Relaxed structures: BaCuGa2

In BaCuGa2, a fraction x of the Ba atoms was replaced by Eu. Every composition used one cell of 8 atoms with 2 of these sites, and the atoms and the lattice relaxed.

BaCuGa2 (Cmcm), relaxed in PBEsol:
{"group": "Cmcm", "cell": {"a": 4.102, "b": 12.118, "c": 7.096}, "sites": [["Ba", "4c", 0, 0.0429, 0.75], ["Cu", "4c", 0, 0.2315, 0.25], ["Ga", "8f", 0, 0.3202, 0.5632]]}

BaEuCu2Ga4 (Amm2), spin-polarized, relaxed in r2SCAN:
{"group": "Amm2", "cell": {"a": 7.084, "b": 4.08, "c": 11.875}, "sites": [["Ba", "2a", 0, 0, 0.9551], ["Cu", "2a", 0, 0, 0.2296], ["Cu", "2b", 0.5, 0, 0.7727], ["Eu", "2b", 0.5, 0, 0.0497], ["Ga", "4c", 0.1921, 0, 0.6743], ["Ga", "4c", 0.3158, 0, 0.3221]]}

BaEuCu2Ga4 (Amm2), spin-polarized, relaxed in HSE06:
{"group": "Amm2", "cell": {"a": 7.172, "b": 4.17, "c": 11.853}, "sites": [["Ba", "2a", 0, 0, 0.9566], ["Cu", "2a", 0, 0, 0.2309], ["Cu", "2b", 0.5, 0, 0.7721], ["Eu", "2b", 0.5, 0, 0.0468], ["Ga", "4c", 0.1903, 0, 0.6762], ["Ga", "4c", 0.3154, 0, 0.3207]]}

EuCuGa2 (Cmcm), spin-polarized, relaxed in r2SCAN:
{"group": "Cmcm", "cell": {"a": 4.06, "b": 11.217, "c": 6.896}, "sites": [["Cu", "4c", 0, 0.2224, 0.25], ["Eu", "4c", 0, 0.0543, 0.75], ["Ga", "8f", 0, 0.3361, 0.5588]]}

EuCuGa2 (Cmcm), spin-polarized, relaxed in HSE06:
{"group": "Cmcm", "cell": {"a": 4.14, "b": 11.332, "c": 7.056}, "sites": [["Cu", "4c", 0, 0.225, 0.25], ["Eu", "4c", 0, 0.0506, 0.75], ["Ga", "8f", 0, 0.3312, 0.5601]]}
